Fe3CoPd2 (P3m1)

This crystal was modelled from Fe3CoNi2 (P3m1; itself made from Ni by substitution) by replacing Ni by Pd.

PBEsol: plane-wave DFT (VASP), gave the structure
PET-OMat-S: machine-learned potential, relaxed for itself
MS2: meta-GGA DFT (VASP), at the PBEsol geometry

Computing times, on virtual CPUs of a shared server
Method | k-points | One run
PBEsol (VASP) | 19×19×3 | 72 s on 12 CPUs
MS2 (VASP) | 19×19×3 | 17 min on 8 CPUs
PET-OMat-S | n/a | under 1 s on 1 CPU
One run is the wall time to compute the 6-atom cell from scratch, at fixed geometry with those k-points, plus any analysis of its bands, orbitals and charges, which differs between methods.

A machine-learned potential finds that this structure, once disturbed, distorts and gains at least 52 meV per atom. The density of states is a broadened average over interpolated bands, and can be 20% or more from the value at the Fermi level itself. The spins were started parallel, and another order may lie lower.

The crystal is trigonal, P3m1 (No. 156), with a = 2.630 Å, c = 12.544 Å. Its sites are Fe 1b (1/3, 2/3, 0.0704), 1c (2/3, 1/3, 0.5993), 1c (2/3, 1/3, 0.9067); Co 1b (1/3, 2/3, 0.7545); Pd 1c (2/3, 1/3, 0.2393), 1b (1/3, 2/3, 0.4298).

Method | Formation energy (eV/atom) | Spin moment per atom (μB) | Volume per atom (Å³) | Density of states at E_F (states/eV per atom)
PBEsol | 0.109 | 1.73 | 12.52 | 1.13
PET-OMat-S | 0.065 | n/a | 13.01 | n/a
MS2 | n/a | 1.83 | n/a | 0.89

It has no band gap in PBEsol. In Quantum ESPRESSO, PBEsol gives a formation energy of 0.163 eV/atom, a spin moment per atom of 1.31 μB and a density of states at E_F of 1.63 states/eV per atom.

At 0 K, PET-OMat-S finds it unstable, with imaginary vibration at the zone centre (down to 61i cm⁻¹). In PBEsol it is unstable against its elements.